Monoclinic Ga4Al2N3P3 from first principles

The starting structure is that of GaN (P6_3mc), with 1/3 of the Ga replaced by Al and 1/2 of the N replaced by P in one ordered arrangement.

Method
We optimised the atoms and lattice with plane-wave PBEsol in VASP, keeping the symmetry. We then ran r2SCAN (VASP) on the result. For comparison we relaxed it with the machine-learned potential MACE-MPA-0.

Computing times, on virtual CPUs of a shared server
Method | k-points | Work | Runs | Total CPU time
PBEsol (VASP) | 9×9×4 | 5 cells of 12 atoms, relaxed | 30 | 4.4 h
r2SCAN (VASP) | 9×9×4 | 5 cells of 12 atoms, fixed geometry | 15 | 3.4 h
MACE-MPA-0 | n/a | 5 cells of 12 atoms, relaxed, some with phonons and elastic constants | 160 | 2.3 min
This crystal was computed as one of a series. A total includes any relaxation, mostly from another method's geometry, and further runs for band edges, spin states, other properties or references, whose cells and meshes can differ.

The formation energy's elemental references include orthorhombic P.

Structure
data_Ga4Al2N3P3
_symmetry_space_group_name_H-M 'Cm'
_symmetry_Int_Tables_number 8
_cell_length_a 12.972
_cell_length_b 3.507
_cell_length_c 8.322
_cell_angle_alpha 90
_cell_angle_beta 105.68
_cell_angle_gamma 90
loop_
_atom_site_label
_atom_site_fract_x
_atom_site_fract_y
_atom_site_fract_z
N1 0.152 0 0.1956
N2 0.4379 0 0.2382
N3 0.0947 0 0.5444
Al1 0.2816 0 0.109
Al2 0.201 0 0.4283
P1 0.4955 0 0.8472
P2 0.7556 0 0.9195
P3 0.8175 0 0.5008
Ga1 0.6083 0 0.6778
Ga2 0.5648 0 0.1327
Ga3 0.956 0 0.3701
Ga4 0.8852 0 0.7863

Properties
Band gap (eV): PBEsol gives 0.00, r2SCAN gives 0.24
Formation energy (eV/atom): PBEsol gives −0.468, MACE-MPA-0 gives −0.466
Volume per atom (Å³): PBEsol gives 15.19, MACE-MPA-0 gives 15.60
Bulk modulus (GPa): MACE-MPA-0 gives 93

It has no band gap in PBEsol.

Stability
At 0 K, MACE-MPA-0 finds no imaginary vibration in a supercell of 48 atoms.